Relaxed structures: Ti3MoC3N

In Ti3MoC3N, a fraction x of the Mo atoms was replaced by V. Every composition used one cell of 16 atoms with 2 of these sites, and the atoms and the lattice relaxed.

Ti3MoC3N (Cm), relaxed in r2SCAN:
{"group": "Cm", "cell": {"a": 5.271, "b": 3.044, "c": 10.123, "beta": 100.02}, "sites": [["C", "2a", 0.0004, 0.5, 0.5011], ["C", "2a", 0.2484, 0.5, 0.2454], ["C", "2a", 0.251, 0, 0.7529], ["Mo", "2a", 0.1243, 0, 0.3734], ["N", "2a", 0, 0, 0.9999], ["Ti", "2a", 0.1249, 0.5, 0.8745], ["Ti", "2a", 0.3754, 0.5, 0.6262], ["Ti", "2a", 0.3755, 0, 0.1265]]}

Ti3MoC3N (Cm), relaxed in PBEsol:
{"group": "Cm", "cell": {"a": 5.232, "b": 3.022, "c": 10.055, "beta": 100.02}, "sites": [["C", "2a", 0.2491, 0.5, 0.2474], ["C", "2a", 0.2514, 0, 0.7542], ["C", "2a", 0.4996, 0, 0.4987], ["Mo", "2a", 0.3757, 0.5, 0.6267], ["N", "2a", 0, 0, 0.0001], ["Ti", "2a", 0.1245, 0, 0.3732], ["Ti", "2a", 0.1248, 0.5, 0.8749], ["Ti", "2a", 0.3749, 0, 0.1249]]}

Ti6VMoC6N2 (Pm), relaxed in PBEsol:
{"group": "Pm", "cell": {"a": 5.204, "b": 3.007, "c": 9.982, "beta": 100.02}, "sites": [["C", "1a", 0.2502, 0, 0.7519], ["C", "1a", 0.4938, 0, 0.4984], ["C", "1a", 0.7558, 0, 0.2492], ["C", "1b", 0.0039, 0.5, 0.4959], ["C", "1b", 0.2446, 0.5, 0.2516], ["C", "1b", 0.751, 0.5, 0.7513], ["Mo", "1b", 0.6242, 0.5, 0.3735], ["N", "1a", 0.001, 0, 0.0007], ["N", "1b", 0.4997, 0.5, 0.0012], ["Ti", "1a", 0.3745, 0, 0.1274], ["Ti", "1a", 0.625, 0, 0.875], ["Ti", "1a", 0.8755, 0, 0.6239], ["Ti", "1b", 0.1252, 0.5, 0.8748], ["Ti", "1b", 0.3736, 0.5, 0.6237], ["Ti", "1b", 0.8772, 0.5, 0.1277], ["V", "1a", 0.1248, 0, 0.3737]]}

Ti3VC3N (Cm), relaxed in r2SCAN:
{"group": "Cm", "cell": {"a": 5.219, "b": 3.013, "c": 9.958, "beta": 100.04}, "sites": [["C", "2a", 0.2505, 0, 0.7514], ["C", "2a", 0.2513, 0.5, 0.254], ["C", "2a", 0.4978, 0, 0.4933], ["N", "2a", 0.0007, 0, 0.0021], ["Ti", "2a", 0.1245, 0.5, 0.8734], ["Ti", "2a", 0.3732, 0.5, 0.6193], ["Ti", "2a", 0.3773, 0, 0.132], ["V", "2a", 0.1248, 0, 0.3745]]}

Ti3VC3N (Cm), relaxed in PBEsol:
{"group": "Cm", "cell": {"a": 5.18, "b": 2.991, "c": 9.888, "beta": 100.02}, "sites": [["C", "2a", 0.2503, 0, 0.7507], ["C", "2a", 0.2515, 0.5, 0.2546], ["C", "2a", 0.4978, 0, 0.4931], ["N", "2a", 0.0007, 0, 0.0022], ["Ti", "2a", 0.1247, 0.5, 0.8742], ["Ti", "2a", 0.3734, 0.5, 0.6199], ["Ti", "2a", 0.3769, 0, 0.131], ["V", "2a", 0.1248, 0, 0.3743]]}
